Relaxed structures: Ta5MoCo4

In Ta5MoCo4, a fraction x of the Mo atoms was replaced by W. Every composition used one cell of 20 atoms with 2 of these sites, and the atoms and the lattice relaxed.

Ta10MoWCo8 (I4/mmm), relaxed in PBEsol (VASP):
{"group": "I4/mmm", "cell": {"a": 4.467, "c": 28.738}, "sites": [["Co", "4e", 0, 0, 0.1064], ["Co", "4e", 0, 0, 0.2021], ["Co", "4e", 0, 0, 0.298], ["Co", "4e", 0, 0, 0.3935], ["Mo", "2a", 0, 0, 0], ["Ta", "4d", 0, 0.5, 0.25], ["Ta", "8g", 0, 0.5, 0.0543], ["Ta", "8g", 0, 0.5, 0.154], ["W", "2b", 0, 0, 0.5]]}

Ta5WCo4 (P4/mmm), relaxed in PBEsol (VASP):
{"group": "P4/mmm", "cell": {"a": 3.161, "c": 14.375}, "sites": [["Co", "2h", 0.5, 0.5, 0.0958], ["Co", "2h", 0.5, 0.5, 0.2867], ["Ta", "1a", 0, 0, 0], ["Ta", "2g", 0, 0, 0.1917], ["Ta", "2g", 0, 0, 0.3909], ["W", "1d", 0.5, 0.5, 0.5]]}
